Hg8SeS3Te4 (P3m1)

Hg8SeS3Te4 was built from Zn2SeTe (P3m1; itself made from ZnTe by substitution) by replacing Zn by Hg, then replacing 75% of the Se by S in an ordered pattern.

LDA: plane-wave DFT (VASP), gave the structure
PET-OMat-S: machine-learned potential, relaxed for itself

Computing times, on virtual CPUs of a shared server
Method | k-points | One run
LDA (VASP) | 3×3×3 | 2.9 min on 2 CPUs
PET-OMat-S | n/a | under 1 s on 1 CPU
One run is the wall time to compute the 16-atom cell from scratch, at fixed geometry with those k-points, plus any analysis of its bands, orbitals and charges, which differs between methods.

The formation energy's elemental references include the S8 molecule.

data_Hg8SeS3Te4
_symmetry_space_group_name_H-M 'P3m1'
_symmetry_Int_Tables_number 156
_cell_length_a 8.723
_cell_length_b 8.723
_cell_length_c 7.175
_cell_angle_alpha 90
_cell_angle_beta 90
_cell_angle_gamma 120
loop_
_atom_site_label
_atom_site_fract_x
_atom_site_fract_y
_atom_site_fract_z
Hg1 0.3321 0.166 0.0288
Hg2 0.3333 0.6667 0.0065
Hg3 0 0 0.4812
Hg4 0.504 0.008 0.4794
S1 0.3319 0.166 0.3791
Se1 0.3333 0.6667 0.3735
Te1 0 0 0.8709
Te2 0.5025 0.0049 0.8687

At 0 K, PET-OMat-S finds a vibration that is very soft or unstable.

Formation energy (eV/atom): LDA gives −0.143, PET-OMat-S gives −0.121
Volume per atom (Å³): LDA gives 29.55, PET-OMat-S gives 32.38

It has no band gap in LDA.